Magnetic moments of Cs2Cr4O7 (Cm)

The starting structure is that of Rb2In4O7 (P-31m), with In replaced by Cr, and Rb replaced by Cs.

Method
VASP relaxed the atoms and the lattice in PBE+U, with PBE PAW potentials (O, Cr_pv, Cs_sv), a 520 eV cutoff, Gaussian smearing of 0.05 eV, U = 3.7 eV on Cr d and 5×5×3 k-points along the computed cell's own vectors. r2SCAN was run once at that geometry, with no U, from the same starting spins. Its potential for Cr has the 3p shell in the core. The spins are collinear and spin–orbit coupling is left out, so no moment has an orbital part. An atom's moment is the part within a sphere round it, so the atoms' moments needn't add up to the cell's. In a test, such moments on V to Ni lay typically 0.2 to 0.4 μB from measured ordered moments. In a test, a search of spin orders like the one below ended with antiparallel spins for three in four known antiferromagnets, and with parallel ones for seven in eight ferromagnets.

Computing times, on virtual CPUs of a shared server
Method | k-points | Work | Runs | Total CPU time
PBE+U (VASP) | 5×5×3 | 1 cell of 13 atoms, relaxed | 18 | 7.2 h
r2SCAN (VASP) | 5×5×3 | 1 cell of 13 atoms, fixed geometry | 1 | 40 min
A total includes any relaxation, mostly from another method's geometry, and further runs for band edges, spin states, other properties or references, whose cells and meshes can differ.

The PBE+U formation energy is against the pure elements, each relaxed by the same method but with no U on Cr. It includes the fitted corrections of Wang et al. (2021) that the Materials Project uses: −0.687 eV for each O and −1.999 eV for each Cr. In a test on known compounds, such values lay typically 0.05 eV per atom from measured enthalpies, and over 0.18 in one case of ten. It doesn't show whether the crystal is stable against other compounds.

Structure
The crystal is monoclinic, Cm (No. 8), with a = 5.341 Å, b = 9.616 Å, c = 7.112 Å, β = 91.7°. These and the sites are of the conventional cell, and the computed one has 13 atoms.

Element | Site | Position | Spin moment in PBE+U (μB) | Spin moment in r2SCAN (μB)
O | 4b | 0.3334, 0.3295, 0.6484 | −0.08 | −0.05
O | 4b | 0.1655, 0.1840, 0.3402 | −0.05 | −0.02
O | 2a | 0.6476, 0, 0.3475 | −0.08 | −0.06
O | 2a | 0.3319, 0, 0.6376 | −0.07 | −0.03
O | 2a | 0.0014, 0, 0.0106 | −0.08 | −0.05
Cr | 2a | 0.9945, 0, 0.7297 | 2.93 | 2.84
Cr | 4b | 0.4986, 0.1663, 0.4930 | 3.04 | 3.00
Cr | 2a | 0.0073, 0, 0.2887 | 3.07 | 3.04
Cs | 4b | 0.0016, 0.3360, 0.9993 | 0.00 | 0.00

Results
Net spin moment of the 13-atom cell: PBE+U gives 12.00 μB, r2SCAN gives 12.00 μB
Formation energy: PBE+U gives −1.940 eV/atom
Volume: PBE+U gives 14.04 Å³ per atom

In PBE+U the state given has parallel spins, and a gap at the computed k-points. Its spins started with sizes of 4 μB on Cr. The crystal was first relaxed from a start with parallel spins, and two other patterns of signs were then tried at that geometry. The first state was taken further. The nearest other had antiparallel spins that cancel, and lay 23 meV per atom of Cr above it. An order that wasn't tried may lie lower. While the symmetry was kept, the lowest of these states had partly filled d levels and no gap. So it was relaxed again with no symmetry, which lets the d orbitals fill otherwise. That lowered it by 14 meV per atom, and gave the structure and values here. The orders weren't compared again. Any distortions of under 0.02 Å were then averaged out. The crystal started in the space group P-31m and ended in Cm. That change may belong to this one state at 0 K, and need not be seen in a sample.